Relaxed structures from a DFT study of Mo on Al's site in Y3Al5O12 (Ia-3d)

They can include metastable forms and reference structures, such as a clean host or a free molecule. Learned potentials proposed many of the starting structures, and made any amorphous part.

A periodic cell (Al19MoO48Y12, net moment 3 μB), relaxed in HSE06:
80
Lattice="6.0052 6.0052 -6.0052 6.0052 6.0052 6.0052 6.0052 -6.0052 -6.0052" pbc="T T T"
O 11.642 0.706 -10.084
Al 10.496 0.007 -8.947
O 13.235 2.414 -8.637
O 9.347 1.214 -8.374
Al 12.012 2.999 -7.513
O 8.415 3.383 -7.209
O 7.789 -0.384 -6.612
O 6.712 -4.078 -6.378
O 11.408 1.783 -6.39
O 12.612 4.208 -6.37
Al 9.006 -1.504 -6.007
Al 6.006 0 -6.007
Y 8.995 1.495 -6.011
Al 9.071 4.49 -6
Y 14.976 4.494 -6.025
O 6.633 1.767 -5.643
O 10.216 -0.364 -5.406
O 13.777 6.369 -5.38
O 7.932 5.634 -5.301
O 8.421 -2.629 -4.784
O 14.413 2.638 -4.794
O 9.645 3.34 -4.795
Y 6.024 -2.964 -4.496
Al 5.999 2.941 -4.491
Y 12.008 2.99 -4.508
O 6.37 -0.599 -4.21
O 12.375 0.627 -4.24
O 11.628 5.402 -4.224
O 8.643 1.214 -3.607
O 15.396 4.803 -3.598
O 9.382 7.229 -3.594
O 7.209 3.596 -3.385
O 13.225 8.406 -3.371
O 4.794 2.367 -3.341
Al 3.004 -3.002 -3.005
Y 4.506 0.004 -2.991
Al 7.512 0.001 -3.001
Y 10.497 -0.017 -3.043
Al 3.004 3.003 -3.004
Al 9.01 3.003 -3.004
Y 7.524 6.022 -2.965
Al 10.506 6.005 -3.008
Y 13.508 6.002 -3.017
O 13.225 3.639 -2.666
O 4.794 -2.401 -2.639
O 10.809 2.408 -2.623
O 8.636 -1.224 -2.415
O 2.622 1.204 -2.41
O 9.376 4.791 -2.402
O 6.39 0.603 -1.785
O 5.644 5.38 -1.768
O 11.647 6.606 -1.798
Y 6.012 3.017 -1.498
Al 12.019 3.065 -1.517
Y 11.994 8.969 -1.517
O 8.374 2.665 -1.214
O 3.606 3.368 -1.215
O 9.598 8.636 -1.225
O 10.086 0.37 -0.707
O 4.241 -0.365 -0.629
O 7.803 6.371 -0.602
O 11.384 4.239 -0.365
Mo 0.002 0.001 -0.003
Al 6.006 0 -0.001
Y 3.042 1.511 0.017
Al 8.948 1.515 -0.009
Y 9.022 4.511 0.001
Al 6.007 6.006 -0.001
Al 9.013 7.511 -0.001
O 5.406 1.797 0.361
O 6.61 4.223 0.382
O 11.307 10.083 0.368
O 10.23 6.39 0.603
O 9.603 2.622 1.2
Al 6.007 3.006 1.504
O 8.671 4.791 2.364
O 4.783 3.592 2.627
Al 7.524 5.998 2.939
Al 3.004 3.003 3.001
O 6.377 5.3 4.076

A periodic cell (Al19MoO48Y12, charge -1, net moment 2 μB), relaxed in HSE06:
80
Lattice="6.0052 6.0052 -6.0052 6.0052 6.0052 6.0052 6.0052 -6.0052 -6.0052" pbc="T T T"
O 11.616 0.67 -10.13
Al 10.495 0.003 -8.956
O 13.219 2.389 -8.655
O 9.354 1.215 -8.379
Al 12.018 3.001 -7.517
O 8.443 3.377 -7.213
O 7.793 -0.39 -6.613
O 6.677 -4.123 -6.401
O 11.406 1.786 -6.398
O 12.609 4.21 -6.378
Y 15.083 4.524 -6.075
Al 9.007 -1.511 -6.002
Al 6.015 0.008 -6.014
Al 12.004 0.008 -5.999
Y 9.003 1.494 -5.999
Al 9.062 4.489 -6.004
Al 12.02 5.998 -5.999
O 6.663 1.756 -5.638
O 10.216 -0.371 -5.411
O 13.768 6.375 -5.351
O 7.889 5.611 -5.337
O 8.396 -2.648 -4.8
O 14.43 2.648 -4.796
O 9.639 3.348 -4.793
Y 6 -3.009 -4.508
Y 12.019 2.996 -4.516
Al 6.036 2.882 -4.445
O 12.38 0.656 -4.251
O 6.374 -0.595 -4.212
O 11.622 5.4 -4.22
O 8.655 1.211 -3.59
O 15.389 4.798 -3.571
O 9.364 7.212 -3.618
O 7.23 3.582 -3.359
O 13.222 8.423 -3.358
O 4.816 2.337 -3.303
Al 2.996 -2.993 -2.993
Y 4.533 0.002 -2.982
Al 7.522 -0.002 -3.002
Al 3.013 3.013 -3.013
Al 9.02 2.995 -2.995
Y 7.502 5.999 -3.01
Al 10.502 6.011 -3.006
Y 13.508 6.014 -3.011
Y 10.529 -0.066 -2.936
O 13.225 3.633 -2.661
O 4.8 -2.4 -2.643
O 10.805 2.437 -2.631
O 8.615 -1.245 -2.431
O 2.648 1.223 -2.426
O 9.37 4.799 -2.402
O 6.41 0.599 -1.773
O 5.649 5.383 -1.772
O 11.641 6.601 -1.798
Y 6.008 3.024 -1.477
Al 12.014 3.056 -1.519
Y 11.944 9.077 -1.482
O 8.343 2.704 -1.192
O 3.606 3.364 -1.209
O 9.582 8.613 -1.248
O 10.029 0.512 -0.718
O 4.236 -0.357 -0.624
O 7.803 6.371 -0.598
O 11.389 4.235 -0.359
Y 2.999 1.498 -0.008
Al 8.888 1.562 0.028
Y 9.03 4.53 0
Al 9.012 7.521 -0.004
O 5.411 1.796 0.366
O 6.605 4.235 0.401
O 11.296 10.028 0.509
O 10.241 6.407 0.597
O 9.588 2.648 1.222
Al 6.005 3.006 1.514
O 8.711 4.815 2.335
O 4.761 3.576 2.607
Al 7.568 6.035 2.88
Al 2.991 2.991 2.989
O 6.517 5.29 4.02
Mo 5.924 5.922 5.921

A periodic cell (Al19MoO48Y12, charge -2, net moment 1 μB), relaxed in HSE06:
80
Lattice="6.0052 6.0052 -6.0052 6.0052 6.0052 6.0052 6.0052 -6.0052 -6.0052" pbc="T T T"
O 11.609 0.647 -10.134
Al 10.498 -0.004 -8.955
O 13.212 2.383 -8.667
O 9.361 1.215 -8.378
Al 12.02 3.007 -7.528
O 8.47 3.387 -7.221
O 7.801 -0.399 -6.613
O 6.683 -4.143 -6.416
O 11.407 1.791 -6.413
O 12.583 4.219 -6.384
Y 15.156 4.557 -6.057
Al 9.011 -1.517 -5.996
Al 6.023 0.009 -6.016
Al 12.01 0.017 -6.005
Y 9.007 1.494 -6.002
Al 9.054 4.497 -5.997
Al 12.023 6.003 -5.991
O 6.707 1.745 -5.628
O 10.219 -0.369 -5.42
O 7.878 5.6 -5.322
O 13.77 6.382 -5.328
O 8.392 -2.656 -4.804
O 14.424 2.648 -4.786
O 9.636 3.348 -4.797
Y 5.985 -3.066 -4.528
Y 12.03 3.01 -4.523
Al 6.034 2.831 -4.425
O 12.383 0.69 -4.281
O 6.379 -0.589 -4.208
O 11.617 5.404 -4.22
O 8.658 1.217 -3.588
O 9.36 7.21 -3.621
O 15.375 4.797 -3.53
O 7.223 3.569 -3.357
O 13.236 8.425 -3.351
O 4.827 2.3 -3.259
Y 4.544 -0.008 -2.974
Al 7.535 -0.004 -2.999
Al 3.015 3.013 -3.011
Al 9.019 2.996 -2.997
Y 7.497 5.99 -3.038
Al 10.499 6.016 -3.001
Y 13.498 6.029 -2.998
Y 10.543 -0.062 -2.918
O 4.801 -2.401 -2.654
O 13.222 3.629 -2.657
O 10.806 2.458 -2.644
O 8.622 -1.248 -2.445
O 2.654 1.227 -2.439
O 9.365 4.799 -2.407
O 6.427 0.595 -1.761
O 5.655 5.377 -1.768
O 11.64 6.564 -1.787
Y 6.005 3.025 -1.456
Al 12.016 3.04 -1.515
Y 11.981 9.223 -1.417
O 9.571 8.629 -1.259
O 8.329 2.726 -1.187
O 3.607 3.358 -1.202
O 9.995 0.563 -0.776
O 4.228 -0.346 -0.623
O 7.815 6.38 -0.595
O 11.388 4.222 -0.351
Mo 11.855 11.812 -0.146
Y 2.949 1.486 -0.024
Al 8.872 1.572 0.024
Y 9.042 4.544 -0.007
Al 9.024 7.546 -0.009
O 5.425 1.802 0.38
O 6.604 4.244 0.42
O 10.252 6.426 0.596
O 11.168 9.906 0.59
O 9.583 2.649 1.218
Al 6.008 3.01 1.543
O 8.729 4.828 2.311
O 4.759 3.588 2.617
Al 7.583 6.061 2.828
Al 2.998 2.992 2.993
Al 9.001 3.015 3.007
O 6.544 5.303 3.938

A periodic cell (Al19MoO48Y12, charge -3), relaxed in HSE06:
80
Lattice="6.0052 6.0052 -6.0052 6.0052 6.0052 6.0052 6.0052 -6.0052 -6.0052" pbc="T T T"
O 11.601 0.681 -10.139
Al 10.504 0.001 -8.972
O 13.213 2.379 -8.675
O 9.359 1.208 -8.389
Al 12.024 3.006 -7.539
O 8.501 3.365 -7.226
O 7.8 -0.412 -6.618
O 6.693 -4.126 -6.426
O 11.412 1.789 -6.424
O 12.555 4.22 -6.388
Y 15.223 4.588 -6.058
Al 9.018 -1.526 -6.004
Al 6.03 0.004 -6.017
Al 12.012 0.02 -6.008
Y 9.018 1.481 -5.994
Al 9.056 4.493 -6.012
Al 12.02 6.001 -5.994
O 6.721 1.728 -5.633
O 10.23 -0.375 -5.473
O 7.89 5.591 -5.332
O 13.744 6.385 -5.302
O 8.391 -2.662 -4.815
O 14.427 2.647 -4.785
O 9.64 3.349 -4.805
Y 5.982 -3.087 -4.538
Y 12.034 3.009 -4.531
Al 6.049 2.815 -4.433
O 12.395 0.711 -4.284
O 6.39 -0.582 -4.207
O 11.603 5.402 -4.224
O 8.658 1.228 -3.602
O 9.352 7.202 -3.634
O 15.382 4.791 -3.522
O 7.228 3.562 -3.364
O 13.243 8.416 -3.365
O 4.837 2.292 -3.264
Y 7.485 5.974 -3.097
Y 4.558 -0.009 -2.979
Al 7.562 -0.005 -2.998
Al 9.019 2.991 -3.002
Al 10.489 6.014 -3.006
Y 13.497 6.023 -3.005
Y 10.599 -0.045 -2.807
O 4.805 -2.405 -2.666
O 13.223 3.63 -2.664
O 10.803 2.492 -2.647
O 8.623 -1.262 -2.45
O 2.654 1.217 -2.451
O 9.357 4.799 -2.411
O 6.442 0.594 -1.763
O 5.668 5.374 -1.789
O 11.64 6.545 -1.793
Y 6.001 3.034 -1.46
Al 12.018 3.045 -1.519
Y 11.97 9.21 -1.425
O 9.572 8.617 -1.268
O 8.303 2.748 -1.181
O 3.606 3.346 -1.213
O 9.896 0.596 -0.828
O 4.229 -0.344 -0.64
O 7.816 6.383 -0.589
O 11.383 4.223 -0.35
Y 2.925 1.474 -0.036
Al 8.826 1.579 0.031
Y 9.045 4.553 -0.017
Al 9.024 7.555 -0.012
O 5.428 1.806 0.37
O 6.605 4.25 0.424
O 10.261 6.436 0.587
O 11.197 9.891 0.587
O 9.572 2.648 1.21
Al 6.005 3.014 1.543
O 8.76 4.831 2.285
O 4.748 3.56 2.605
Al 7.59 6.043 2.809
Al 3.002 2.997 2.989
Al 9.002 3.01 3
Al 9.021 9.013 2.984
O 6.605 5.183 3.876
Mo 5.793 5.787 5.778

A periodic cell (Al19MoO48Y12, charge +3), relaxed in DD-RSH-CAM:
80
Lattice="6.0052 6.0052 -6.0052 6.0052 6.0052 6.0052 6.0052 -6.0052 -6.0052" pbc="T T T"
O 11.643 0.514 -10.241
Al 10.473 -0.038 -8.944
O 13.215 2.396 -8.647
O 9.374 1.207 -8.419
Al 12.001 2.982 -7.501
O 8.393 3.377 -7.228
O 7.789 -0.357 -6.605
O 6.522 -4.234 -6.375
O 11.414 1.782 -6.364
O 12.601 4.201 -6.373
Al 8.989 -1.494 -6.018
Al 6.006 0 -6.007
Y 9 1.499 -6.026
Al 9.074 4.467 -6.046
Y 14.862 4.456 -6.032
O 6.586 1.788 -5.653
O 7.778 5.637 -5.491
O 10.208 -0.366 -5.417
O 13.799 6.359 -5.427
O 8.403 -2.639 -4.804
O 14.413 2.629 -4.801
O 9.6 3.368 -4.801
Y 6.032 -2.85 -4.458
Al 6.045 2.938 -4.468
Y 11.993 2.994 -4.507
O 6.373 -0.589 -4.203
O 12.366 0.579 -4.219
O 11.655 5.408 -4.225
O 8.636 1.207 -3.606
O 15.388 4.784 -3.62
O 9.372 7.208 -3.611
O 4.801 2.412 -3.369
O 7.228 3.619 -3.378
O 13.218 8.406 -3.378
Y 10.462 -0.025 -3.157
Al 3.004 -3.002 -3.004
Y 4.506 0.019 -2.995
Al 7.501 0.011 -2.984
Al 3.004 3.003 -3.004
Al 9.009 3.003 -3.004
Al 10.518 5.995 -3.025
Y 13.511 5.986 -3.014
Y 7.557 6.031 -2.852
O 4.801 -2.401 -2.631
O 10.79 2.386 -2.63
O 13.218 3.594 -2.639
O 8.646 -1.203 -2.398
O 2.63 1.222 -2.388
O 9.383 4.799 -2.402
O 6.363 0.598 -1.784
O 5.653 5.426 -1.789
O 11.645 6.594 -1.806
Y 11.986 8.855 -1.552
Y 6.026 3.012 -1.502
Al 11.973 3.068 -1.54
O 8.418 2.638 -1.208
O 3.606 3.377 -1.208
O 9.616 8.645 -1.205
O 4.219 -0.354 -0.582
O 7.81 6.372 -0.591
O 10.241 0.368 -0.517
O 11.432 4.218 -0.356
Mo 0.002 0 -0.002
Al 6.007 0 -0.002
Y 3.156 1.55 0.024
Al 8.944 1.539 0.037
Y 9.019 4.506 0.017
Al 6.007 6.006 -0.002
Al 9.03 7.5 0.009
O 5.417 1.805 0.364
O 6.604 4.224 0.355
O 11.497 10.239 0.366
O 10.229 6.362 0.596
O 9.626 2.629 1.22
Al 6.017 3.023 1.492
O 8.644 4.798 2.41
O 4.804 3.609 2.638
Al 7.546 6.044 2.936
Al 3.004 3.003 3.001
O 6.376 5.491 4.232

A periodic cell (Al19MoO48Y12, charge +2, net moment 1 μB), relaxed in DD-RSH-CAM:
80
Lattice="6.0052 6.0052 -6.0052 6.0052 6.0052 6.0052 6.0052 -6.0052 -6.0052" pbc="T T T"
O 11.642 0.553 -10.194
Al 10.481 -0.029 -8.957
O 13.223 2.405 -8.649
O 9.366 1.204 -8.417
Al 12.007 2.987 -7.509
O 8.407 3.371 -7.231
O 7.792 -0.366 -6.607
O 6.55 -4.197 -6.392
O 11.418 1.783 -6.377
O 12.606 4.202 -6.377
Al 8.995 -1.5 -6.018
Y 9.002 1.496 -6.028
Al 9.067 4.472 -6.041
Y 14.897 4.471 -6.037
O 6.596 1.78 -5.655
O 7.826 5.629 -5.454
O 10.21 -0.367 -5.419
O 13.793 6.363 -5.422
O 8.41 -2.642 -4.806
O 14.42 2.634 -4.807
O 9.608 3.358 -4.808
Y 6.03 -2.892 -4.476
Al 6.039 2.942 -4.478
Y 11.998 2.991 -4.513
O 6.372 -0.594 -4.21
O 12.372 0.589 -4.233
O 11.649 5.409 -4.228
O 8.641 1.204 -3.606
O 15.386 4.785 -3.613
O 9.376 7.213 -3.606
O 4.804 2.404 -3.367
O 7.228 3.604 -3.377
O 13.218 8.411 -3.378
Y 10.479 -0.026 -3.124
Y 4.509 0.014 -3
Al 7.505 0.004 -2.996
Al 9.01 3.001 -3.01
Al 10.516 5.998 -3.023
Y 13.511 5.988 -3.018
Y 7.542 6.029 -2.895
O 13.217 3.598 -2.652
O 4.803 -2.409 -2.641
O 10.793 2.399 -2.642
O 8.645 -1.211 -2.413
O 2.635 1.217 -2.406
O 9.38 4.798 -2.413
O 6.372 0.593 -1.791
O 5.649 5.413 -1.786
O 11.648 6.596 -1.808
Y 6.023 3.011 -1.505
Al 11.982 3.061 -1.541
Y 11.991 8.894 -1.543
O 8.413 2.645 -1.211
O 3.601 3.369 -1.212
O 9.611 8.644 -1.213
O 4.228 -0.361 -0.596
O 10.194 0.373 -0.564
O 7.81 6.37 -0.6
O 11.424 4.222 -0.364
Al 6.008 -0.001 -0.007
Y 3.123 1.532 0.018
Al 8.953 1.531 0.022
Y 9.019 4.506 0.009
Al 6.008 6.004 -0.007
Al 12.013 6.003 -0.007
Al 9.025 7.502 -0.001
O 5.415 1.8 0.358
O 6.603 4.219 0.358
O 11.471 10.199 0.373
O 10.229 6.368 0.588
O 9.614 2.631 1.212
Al 6.014 3.015 1.491
O 8.654 4.798 2.398
O 4.798 3.597 2.63
Al 7.539 6.031 2.938
Al 3.005 3.001 2.996
Al 9.01 3.001 2.996
Al 9.01 9.006 2.996
O 6.379 5.448 4.175
Mo 6.008 6.004 5.998

A periodic cell (Al19MoO48Y12, charge +1, net moment 2 μB), relaxed in DD-RSH-CAM:
80
Lattice="6.0052 6.0052 -6.0052 6.0052 6.0052 6.0052 6.0052 -6.0052 -6.0052" pbc="T T T"
O 11.65 0.649 -10.108
Al 10.493 -0.003 -8.948
O 13.233 2.425 -8.633
O 9.352 1.209 -8.396
Al 12.008 2.997 -7.506
O 8.418 3.376 -7.219
O 7.791 -0.37 -6.598
O 6.616 -4.149 -6.38
O 11.418 1.787 -6.38
O 12.603 4.205 -6.367
Al 8.998 -1.501 -6.008
Al 6.007 0 -6.007
Y 8.996 1.5 -6.017
Al 9.065 4.483 -6.023
Y 14.93 4.48 -6.031
O 6.603 1.78 -5.649
O 10.209 -0.364 -5.414
O 7.861 5.635 -5.402
O 13.787 6.364 -5.41
O 8.417 -2.638 -4.795
O 14.426 2.64 -4.802
O 9.614 3.356 -4.8
Y 6.024 -2.938 -4.477
Al 6.016 2.947 -4.483
Y 12 2.99 -4.508
O 6.371 -0.588 -4.206
O 12.376 0.606 -4.243
O 11.64 5.415 -4.221
O 8.645 1.209 -3.597
O 15.392 4.799 -3.593
O 9.373 7.216 -3.594
O 4.798 2.395 -3.352
O 7.215 3.595 -3.377
O 13.22 8.416 -3.373
Y 10.495 -0.03 -3.09
Al 3.004 -3.002 -3.004
Y 4.508 0.011 -2.996
Al 7.509 0.005 -2.997
Al 3.004 3.003 -3.004
Al 9.009 3.003 -3.004
Al 10.509 6.001 -3.012
Y 13.511 5.995 -3.012
Y 7.524 6.036 -2.919
O 13.221 3.611 -2.657
O 4.799 -2.41 -2.636
O 10.803 2.41 -2.632
O 8.646 -1.21 -2.415
O 2.627 1.207 -2.415
O 9.374 4.796 -2.412
O 6.378 0.591 -1.787
O 5.643 5.4 -1.765
O 11.648 6.594 -1.802
Y 6.018 3.016 -1.501
Al 12.003 3.058 -1.526
Y 11.995 8.944 -1.532
O 8.404 2.65 -1.208
O 3.592 3.365 -1.207
O 9.601 8.644 -1.214
O 4.232 -0.359 -0.599
O 10.157 0.371 -0.607
O 7.809 6.37 -0.595
O 11.415 4.226 -0.36
Mo 0.001 0 -0.002
Al 6.007 0 -0.002
Y 3.089 1.526 0.022
Al 8.954 1.522 0.014
Y 9.023 4.506 0.008
Al 6.007 6.005 -0.002
Al 9.02 7.507 0
O 5.416 1.8 0.358
O 6.601 4.219 0.371
O 11.402 10.154 0.371
O 10.227 6.376 0.589
O 9.6 2.63 1.21
Al 6.01 3.009 1.497
O 8.666 4.796 2.387
O 4.786 3.58 2.624
Al 7.526 6.009 2.939
Al 3.004 3.003 3.001
O 6.368 5.357 4.1

A periodic cell (Al19MoO48Y12, net moment 3 μB), relaxed in DD-RSH-CAM:
80
Lattice="6.0052 6.0052 -6.0052 6.0052 6.0052 6.0052 6.0052 -6.0052 -6.0052" pbc="T T T"
O 11.645 0.692 -10.078
Al 10.496 0.009 -8.944
O 13.232 2.429 -8.64
O 9.345 1.212 -8.385
Al 12.012 3 -7.512
O 8.433 3.381 -7.206
O 7.791 -0.382 -6.596
O 6.699 -4.072 -6.375
O 11.423 1.786 -6.388
O 12.599 4.205 -6.368
Al 9.006 -1.504 -6.007
Al 6.006 0 -6.007
Y 8.994 1.495 -6.011
Al 9.074 4.49 -5.998
Y 14.973 4.494 -6.027
O 6.619 1.767 -5.645
O 10.213 -0.361 -5.42
O 13.777 6.368 -5.394
O 7.938 5.636 -5.315
O 8.436 -2.632 -4.787
O 14.428 2.641 -4.797
O 9.633 3.337 -4.797
Y 6.026 -2.961 -4.495
Al 5.997 2.938 -4.491
Y 12.007 2.989 -4.507
O 6.367 -0.586 -4.207
O 12.373 0.613 -4.24
O 11.63 5.417 -4.222
O 8.646 1.211 -3.592
O 15.394 4.806 -3.581
O 9.38 7.227 -3.579
O 7.206 3.579 -3.384
O 13.223 8.421 -3.368
O 4.796 2.379 -3.339
Al 3.004 -3.002 -3.005
Y 4.505 0.004 -2.99
Al 7.512 0.001 -3.001
Y 10.496 -0.019 -3.046
Al 3.004 3.003 -3.004
Al 9.01 3.003 -3.004
Y 7.526 6.023 -2.962
Al 10.506 6.005 -3.007
Y 13.51 6.001 -3.018
O 13.223 3.627 -2.668
O 4.797 -2.416 -2.642
O 10.812 2.425 -2.624
O 8.638 -1.221 -2.43
O 2.624 1.201 -2.427
O 9.374 4.794 -2.416
O 6.387 0.588 -1.788
O 5.646 5.393 -1.768
O 11.65 6.592 -1.801
Y 6.012 3.018 -1.499
Al 12.021 3.068 -1.517
Y 11.993 8.966 -1.518
O 8.386 2.667 -1.212
O 3.591 3.365 -1.211
O 9.582 8.638 -1.222
O 10.081 0.369 -0.694
O 4.241 -0.363 -0.616
O 7.805 6.369 -0.589
O 11.398 4.239 -0.363
Mo 0.002 0.001 -0.003
Al 6.006 0 -0.001
Y 3.045 1.511 0.018
Al 8.945 1.515 -0.011
Y 9.023 4.511 0.001
Al 6.007 6.006 -0.001
Al 9.013 7.511 -0.001
O 5.419 1.8 0.359
O 6.595 4.22 0.38
O 11.32 10.077 0.366
O 10.227 6.388 0.588
O 9.586 2.624 1.197
Al 6.007 3.006 1.503
O 8.673 4.793 2.376
O 4.786 3.577 2.63
Al 7.523 5.997 2.936
Al 3.004 3.003 3.001
O 6.375 5.314 4.07

A periodic cell (Al19MoO48Y12, charge -1, net moment 2 μB), relaxed in DD-RSH-CAM:
80
Lattice="6.0052 6.0052 -6.0052 6.0052 6.0052 6.0052 6.0052 -6.0052 -6.0052" pbc="T T T"
O 11.629 0.677 -10.099
Al 9 3.01 -8.997
Al 10.496 0.004 -8.945
O 13.216 2.405 -8.653
O 9.348 1.211 -8.391
Al 12.012 2.998 -7.515
O 8.464 3.38 -7.21
O 7.788 -0.387 -6.597
O 6.684 -4.092 -6.391
O 11.423 1.782 -6.395
O 12.584 4.203 -6.377
Y 15.072 4.509 -6.098
Al 9.004 -1.507 -6.006
Al 12.001 0 -5.997
Y 8.991 1.492 -6.001
Al 9.074 4.489 -6.003
Al 12.022 5.994 -6.008
O 6.633 1.759 -5.638
O 10.21 -0.37 -5.435
O 13.771 6.373 -5.381
O 7.92 5.622 -5.33
O 8.412 -2.644 -4.802
O 14.446 2.645 -4.798
O 9.628 3.342 -4.796
Y 6.014 -2.979 -4.502
Al 6.03 2.9 -4.456
Y 12.018 2.986 -4.512
O 6.361 -0.579 -4.214
O 12.381 0.627 -4.248
O 11.622 5.416 -4.226
O 8.651 1.209 -3.574
O 9.367 7.21 -3.603
O 15.392 4.802 -3.548
O 7.227 3.571 -3.359
O 13.221 8.439 -3.363
O 4.816 2.357 -3.313
Y 4.523 0.007 -2.987
Al 7.511 0.002 -3.011
Al 9.022 2.994 -2.996
Al 15.022 3.016 -3.013
Y 7.515 6.013 -2.981
Al 10.504 6.006 -3.009
Y 13.501 6.009 -3.023
Y 10.516 -0.089 -2.946
O 13.223 3.622 -2.664
O 4.803 -2.413 -2.648
O 10.808 2.458 -2.626
O 8.591 -1.247 -2.452
O 2.649 1.221 -2.436
O 9.366 4.802 -2.414
O 6.398 0.583 -1.785
O 5.654 5.391 -1.773
O 11.642 6.578 -1.804
Y 6.013 3.021 -1.484
Al 12.015 3.068 -1.518
Y 11.921 9.066 -1.498
O 8.363 2.693 -1.192
O 3.593 3.36 -1.205
O 9.562 8.59 -1.249
O 10.06 0.487 -0.683
O 4.235 -0.353 -0.617
O 7.8 6.361 -0.582
O 11.397 4.234 -0.355
Y 3.027 1.507 0.007
Al 8.906 1.551 0.022
Y 9.027 4.523 0.004
Al 12.011 6.015 -0.013
Al 9.003 7.51 0
O 5.427 1.794 0.353
O 6.59 4.223 0.39
O 11.331 10.059 0.485
O 10.229 6.397 0.582
O 9.577 2.647 1.219
Al 6.008 2.996 1.503
O 8.699 4.814 2.355
O 4.759 3.555 2.582
Al 7.558 6.03 2.897
Al 2.991 2.99 2.987
O 6.494 5.324 4.052
Mo 5.969 5.968 5.964

A periodic cell (Al19MoO48Y12, charge -2, net moment 1 μB), relaxed in DD-RSH-CAM:
80
Lattice="6.0052 6.0052 -6.0052 6.0052 6.0052 6.0052 6.0052 -6.0052 -6.0052" pbc="T T T"
O 11.615 0.658 -10.095
Al 9.017 -2.991 -9.016
Al 10.495 -0.002 -8.941
O 13.212 2.405 -8.665
O 9.351 1.213 -8.385
Al 12.015 3.007 -7.529
O 8.485 3.392 -7.218
O 7.797 -0.396 -6.595
O 6.706 -4.108 -6.418
O 11.421 1.789 -6.414
O 12.563 4.211 -6.379
Y 15.131 4.538 -6.072
Al 9.01 -1.513 -5.998
Al 6.017 0.01 -6.018
Al 12.007 0.012 -6.006
Y 8.996 1.493 -6.002
Al 9.067 4.495 -5.996
Al 12.021 6.001 -5.997
O 6.681 1.751 -5.63
O 10.212 -0.363 -5.437
O 13.768 6.375 -5.35
O 7.915 5.608 -5.311
O 8.416 -2.654 -4.803
O 14.441 2.65 -4.792
O 9.627 3.34 -4.799
Y 5.992 -3.068 -4.53
Y 12.022 2.999 -4.521
Al 6.023 2.84 -4.427
O 12.384 0.676 -4.288
O 6.37 -0.572 -4.207
O 11.616 5.419 -4.224
O 8.659 1.213 -3.569
O 9.363 7.209 -3.597
O 15.376 4.8 -3.515
O 7.219 3.555 -3.356
O 4.825 2.313 -3.261
O 13.233 8.443 -3.348
Y 4.538 -0.004 -2.975
Al 7.526 -0.003 -3.005
Al 9.018 2.995 -2.997
Y 7.498 6.001 -3.025
Al 10.501 6.01 -3.001
Y 13.497 6.025 -3.006
Y 10.541 -0.071 -2.92
O 4.803 -2.416 -2.662
O 13.219 3.622 -2.668
O 10.807 2.472 -2.635
O 8.613 -1.245 -2.462
O 2.655 1.225 -2.456
O 9.36 4.8 -2.422
O 6.419 0.578 -1.768
O 5.656 5.384 -1.765
O 11.647 6.539 -1.794
Y 6.008 3.027 -1.461
Al 12.022 3.053 -1.518
Y 11.975 9.238 -1.421
O 9.548 8.62 -1.255
O 8.344 2.718 -1.185
O 3.592 3.355 -1.199
O 10 0.535 -0.745
O 4.228 -0.343 -0.617
O 7.815 6.37 -0.583
O 11.396 4.219 -0.346
Mo 11.903 11.839 -0.117
Y 2.962 1.492 -0.016
Al 8.877 1.563 0.021
Y 9.045 4.536 -0.003
Al 9.018 7.535 -0.008
O 5.442 1.803 0.372
O 6.589 4.237 0.414
O 10.244 6.418 0.578
O 11.178 9.923 0.583
O 9.571 2.644 1.215
Al 6.009 3.006 1.537
O 8.729 4.829 2.318
O 4.762 3.57 2.611
Al 7.583 6.058 2.823
Al 3 2.993 2.994
Al 9 3.014 3.006
O 6.532 5.318 3.921

A periodic cell (Al19MoO48Y12, charge -3), relaxed in DD-RSH-CAM:
80
Lattice="6.0052 6.0052 -6.0052 6.0052 6.0052 6.0052 6.0052 -6.0052 -6.0052" pbc="T T T"
O 11.596 0.679 -10.118
Al 10.501 0.003 -8.958
O 13.209 2.401 -8.679
O 9.351 1.206 -8.395
Al 12.02 3.006 -7.539
O 8.514 3.369 -7.224
O 7.798 -0.413 -6.603
O 6.69 -4.105 -6.432
O 11.427 1.788 -6.425
O 12.528 4.213 -6.384
Y 15.241 4.585 -6.056
Al 9.016 -1.527 -6.009
Al 6.029 0.004 -6.018
Al 12.01 0.018 -6.008
Y 9.012 1.48 -5.994
Al 9.071 4.489 -6.01
Al 12.02 5.999 -5.994
O 6.711 1.726 -5.636
O 10.224 -0.371 -5.5
O 7.912 5.586 -5.334
O 13.742 6.382 -5.313
O 8.411 -2.665 -4.819
O 14.447 2.649 -4.787
O 9.634 3.34 -4.807
Y 5.978 -3.093 -4.539
Y 12.034 3.002 -4.532
Al 6.049 2.805 -4.429
O 12.392 0.7 -4.286
O 6.384 -0.565 -4.202
O 11.602 5.416 -4.225
O 8.661 1.225 -3.582
O 9.35 7.199 -3.613
O 15.386 4.793 -3.508
O 7.227 3.543 -3.362
O 13.241 8.436 -3.363
O 4.842 2.296 -3.26
Y 7.485 5.971 -3.103
Y 4.557 -0.008 -2.975
Al 7.559 -0.006 -2.998
Al 9.018 2.99 -3.002
Al 10.489 6.009 -3.007
Y 13.496 6.023 -3.011
Y 10.596 -0.043 -2.788
O 4.805 -2.421 -2.671
O 13.221 3.623 -2.673
O 10.804 2.504 -2.643
O 8.628 -1.256 -2.466
O 2.655 1.216 -2.47
O 9.352 4.799 -2.428
O 6.439 0.576 -1.764
O 5.674 5.383 -1.79
O 11.644 6.518 -1.799
Y 6.002 3.038 -1.461
Al 12.019 3.059 -1.523
Y 11.972 9.228 -1.428
O 9.557 8.622 -1.263
O 8.306 2.752 -1.177
O 3.59 3.342 -1.214
O 9.885 0.597 -0.807
O 4.228 -0.338 -0.631
O 7.821 6.378 -0.572
O 11.393 4.222 -0.345
Y 2.919 1.474 -0.04
Al 8.816 1.584 0.031
Y 9.049 4.552 -0.016
Al 9.025 7.553 -0.013
O 5.445 1.81 0.365
O 6.586 4.248 0.421
O 10.259 6.433 0.569
O 11.218 9.879 0.589
O 9.554 2.65 1.209
Al 6.004 3.014 1.541
O 8.763 4.836 2.289
O 4.754 3.545 2.61
Al 7.594 6.043 2.798
Al 3.004 2.999 2.991
Al 9.001 3.01 2.999
Al 9.021 9.012 2.983
O 6.607 5.205 3.866
Mo 5.791 5.786 5.778
